Relaxed structures: CsPdO6I

Films of CsPdO6I with (11-20) faces were cut to different thicknesses. Each has the bulk's composition, and bare surfaces. Indices refer to the conventional cell of the ordered crystal (P312). The in-plane lattice was held at the bulk's, and all atoms relaxed.

CsPdO6I (P312), relaxed in HSE06:
{"group": "P312", "cell": {"a": 5.134, "c": 6.884}, "sites": [["Cs", "1a", 0, 0, 0], ["I", "1f", "2/3", "1/3", 0.5], ["O", "6l", 0.3801, 0.0148, 0.6542], ["Pd", "1d", "1/3", "2/3", 0.5]]}

CsPdO6I (P312), relaxed in r2SCAN+D3(BJ)-ATM:
{"group": "P312", "cell": {"a": 5.148, "c": 6.827}, "sites": [["Cs", "1a", 0, 0, 0], ["I", "1f", "2/3", "1/3", 0.5], ["O", "6l", 0.3787, 0.0152, 0.6575], ["Pd", "1d", "1/3", "2/3", 0.5]]}

The (11-20) surface of CsPdO6I (P312), 7.7 Å film, relaxed in HSE06:
27
Lattice="6.8849 0 0 0 8.8929 0 0 0 20.1771" pbc="T T F"
O 3.537 6.572 6.04
O 4.497 2.67 6.396
O 4.723 8.767 6.972
Cs 0.051 4.278 7.088
Pd 3.738 1.542 7.542
I 3.519 7.453 7.56
O 2.352 8.767 7.99
O 2.546 2.908 8.446
O 2.46 6.097 8.387
O 4.586 7.183 9.079
O 4.534 1.651 9.325
O 4.563 4.391 9.473
I 3.442 3.003 10.089
Pd 3.442 5.898 10.089
Cs 0 8.828 10.089
O 2.322 4.391 10.704
O 2.351 1.651 10.852
O 2.299 7.183 11.098
O 4.339 2.908 11.731
O 4.425 6.097 11.79
O 4.533 8.767 12.187
Pd 3.147 1.542 12.635
I 3.366 7.453 12.617
Cs 6.834 4.278 13.089
O 2.161 8.767 13.205
O 2.388 2.67 13.781
O 3.348 6.572 14.137

The (11-20) surface of CsPdO6I (P312), 7.7 Å film, relaxed in PBEsol:
27
Lattice="6.7731 0 0 0 8.9446 0 0 0 20.1771" pbc="T T F"
O 3.387 6.656 5.981
O 4.459 2.69 6.374
O 4.698 8.823 6.919
Cs 0.013 4.22 7.176
Pd 3.703 1.53 7.525
I 3.465 7.505 7.543
O 2.364 8.899 8.068
O 2.496 2.917 8.407
O 2.389 6.129 8.379
O 4.564 7.211 9.084
O 4.505 1.642 9.333
O 4.533 4.424 9.478
I 3.387 3.013 10.089
Pd 3.387 5.939 10.089
Cs 0 8.87 10.089
O 2.24 4.424 10.699
O 2.268 1.642 10.844
O 2.21 7.211 11.093
O 4.277 2.917 11.77
O 4.384 6.129 11.798
O 4.409 8.899 12.109
I 3.308 7.505 12.634
Pd 3.07 1.53 12.652
Cs 6.76 4.22 13.001
O 2.075 8.823 13.258
O 2.314 2.69 13.803
O 3.386 6.656 14.196

The (11-20) surface of CsPdO6I (P312), 7.7 Å film, relaxed in r2SCAN:
27
Lattice="6.8635 0 0 0 8.9358 0 0 0 20.1771" pbc="T T F"
O 3.463 6.621 6.004
O 4.482 2.696 6.367
O 4.723 8.799 6.928
Cs 0.018 4.286 7.165
Pd 3.728 1.542 7.518
I 3.503 7.49 7.544
O 2.373 8.841 8.036
O 2.519 2.919 8.44
O 2.43 6.128 8.377
O 4.596 7.211 9.067
O 4.534 1.646 9.326
O 4.565 4.404 9.464
I 3.432 3.008 10.089
Pd 3.432 5.927 10.089
Cs 0 8.87 10.089
O 2.298 4.404 10.713
O 2.33 1.646 10.851
O 2.267 7.211 11.11
O 4.345 2.919 11.737
O 4.434 6.128 11.8
O 4.491 8.841 12.141
I 3.36 7.49 12.633
Pd 3.135 1.542 12.659
Cs 6.846 4.286 13.012
O 2.141 8.799 13.249
O 2.381 2.696 13.81
O 3.401 6.621 14.173

The (11-20) surface of CsPdO6I (P312), 7.7 Å film, relaxed in r2SCAN+D3(BJ)-ATM:
27
Lattice="6.8266 0 0 0 8.9172 0 0 0 20.1771" pbc="T T F"
O 3.502 6.591 6.013
O 4.481 2.694 6.369
O 4.734 8.781 6.943
Cs 0.022 4.306 7.194
Pd 3.726 1.54 7.519
I 3.512 7.472 7.547
O 2.376 8.822 8.031
O 2.51 2.913 8.436
O 2.426 6.113 8.37
O 4.588 7.19 9.078
O 4.518 1.637 9.334
O 4.552 4.392 9.473
I 3.413 2.997 10.089
Pd 3.413 5.911 10.089
Cs 0 8.86 10.089
O 2.274 4.392 10.704
O 2.308 1.637 10.843
O 2.238 7.19 11.099
O 4.317 2.913 11.741
O 4.4 6.113 11.807
O 4.451 8.822 12.146
I 3.315 7.472 12.63
Pd 3.1 1.54 12.658
Cs 6.804 4.306 12.983
O 2.093 8.781 13.234
O 2.346 2.694 13.808
O 3.325 6.591 14.164

The (11-20) surface of CsPdO6I (P312), 10.3 Å film, relaxed in HSE06:
36
Lattice="6.8849 0 0 0 8.8929 0 0 0 22.7593" pbc="T T F"
O 3.618 6.572 6.033
O 4.396 2.712 6.437
O 4.727 8.822 6.963
Cs 6.872 4.293 7.118
Pd 3.684 1.555 7.57
I 3.591 7.454 7.551
O 2.384 8.73 8.002
O 2.567 6.074 8.399
O 2.478 2.909 8.507
O 4.731 7.136 9
O 4.402 1.562 9.387
O 4.606 4.292 9.515
Cs 0.073 8.847 10.048
I 3.391 2.981 10.138
Pd 3.579 5.907 10.078
O 2.411 4.467 10.753
O 2.238 1.771 11.006
O 2.516 7.289 11.006
O 4.369 2.843 11.753
O 4.647 6.218 11.754
O 4.474 0.021 12.006
I 3.494 7.428 12.621
Pd 3.306 1.46 12.682
Cs 6.812 4.401 12.711
O 2.279 8.738 13.244
O 2.483 6.009 13.372
O 2.153 2.69 13.759
O 4.407 7.356 14.253
O 4.318 1.628 14.36
O 4.501 4.283 14.758
I 3.294 3.007 15.208
Pd 3.201 6.001 15.189
Cs 0.013 8.739 15.642
O 2.158 4.375 15.796
O 2.489 7.158 16.323
O 3.267 2.126 16.727

The (11-20) surface of CsPdO6I (P312), 10.3 Å film, relaxed in PBEsol:
36
Lattice="6.7731 0 0 0 8.9446 0 0 0 22.7593" pbc="T T F"
O 3.542 6.627 5.961
O 4.283 2.749 6.417
O 4.668 8.907 6.89
Cs 6.675 4.228 7.164
I 3.539 7.503 7.511
Pd 3.609 1.546 7.561
O 2.372 8.847 8.063
O 2.5 6.104 8.363
O 2.387 2.913 8.492
O 4.722 7.16 8.968
O 4.333 1.538 9.407
O 4.572 4.312 9.503
I 3.319 2.997 10.143
Pd 3.537 5.947 10.05
Cs 0.068 8.888 10.076
O 2.341 4.522 10.754
O 2.136 1.789 11.047
O 2.463 7.342 10.971
O 4.637 6.261 11.713
O 4.31 2.869 11.788
O 4.433 0.05 12.005
I 3.454 7.47 12.616
Pd 3.236 1.475 12.709
Cs 6.705 4.416 12.683
O 2.202 8.784 13.256
O 2.44 6.01 13.353
O 2.051 2.688 13.792
O 4.387 7.385 14.267
O 4.273 1.631 14.396
O 4.401 4.375 14.696
I 3.235 3.031 15.248
Pd 3.165 6.018 15.198
Cs 0.098 8.7 15.595
O 2.105 4.435 15.869
O 2.49 7.221 16.343
O 3.231 2.155 16.798

The (11-20) surface of CsPdO6I (P312), 10.3 Å film, relaxed in r2SCAN:
36
Lattice="6.8635 0 0 0 8.9358 0 0 0 22.7593" pbc="T T F"
O 3.608 6.606 5.989
O 4.359 2.745 6.412
O 4.728 8.871 6.918
Cs 6.806 4.317 7.176
I 3.59 7.49 7.52
Pd 3.664 1.557 7.553
O 2.4 8.794 8.027
O 2.547 6.104 8.366
O 2.432 2.919 8.506
O 4.754 7.158 8.969
O 4.376 1.547 9.402
O 4.605 4.293 9.5
I 3.364 2.99 10.138
Pd 3.576 5.934 10.06
Cs 0.068 8.887 10.053
O 2.385 4.495 10.756
O 2.193 1.785 11.022
O 2.508 7.333 10.994
O 4.67 6.252 11.737
O 4.355 2.865 11.765
O 4.478 0.027 12.003
I 3.5 7.458 12.621
Pd 3.287 1.466 12.699
Cs 6.795 4.419 12.706
O 2.259 8.76 13.259
O 2.487 6.015 13.358
O 2.11 2.69 13.79
O 4.431 7.387 14.253
O 4.316 1.636 14.393
O 4.463 4.326 14.733
I 3.274 3.022 15.239
Pd 3.2 6.025 15.206
Cs 0.058 8.785 15.584
O 2.136 4.403 15.842
O 2.505 7.213 16.347
O 3.255 2.138 16.771

The (11-20) surface of CsPdO6I (P312), 10.3 Å film, relaxed in r2SCAN+D3(BJ)-ATM:
36
Lattice="6.8266 0 0 0 8.9172 0 0 0 22.7593" pbc="T T F"
O 3.587 6.592 5.988
O 4.343 2.747 6.423
O 4.715 8.853 6.921
Cs 6.786 4.328 7.202
I 3.574 7.473 7.52
Pd 3.65 1.555 7.559
O 2.387 8.777 8.031
O 2.532 6.088 8.365
O 2.415 2.912 8.512
O 4.74 7.137 8.966
O 4.355 1.536 9.41
O 4.59 4.279 9.505
I 3.346 2.981 10.143
Pd 3.561 5.92 10.058
Cs 0.067 8.866 10.062
O 2.368 4.487 10.757
O 2.172 1.781 11.027
O 2.493 7.319 10.988
O 4.654 6.239 11.732
O 4.334 2.86 11.771
O 4.459 0.028 12.002
I 3.481 7.44 12.616
Pd 3.266 1.461 12.701
Cs 6.759 4.408 12.698
O 2.472 5.995 13.349
O 2.236 8.737 13.254
O 2.086 2.679 13.793
O 4.412 7.37 14.247
O 4.295 1.629 14.394
O 4.439 4.318 14.729
I 3.252 3.015 15.24
Pd 3.177 6.014 15.2
Cs 0.04 8.787 15.558
O 2.112 4.394 15.838
O 2.484 7.205 16.336
O 3.239 2.133 16.771
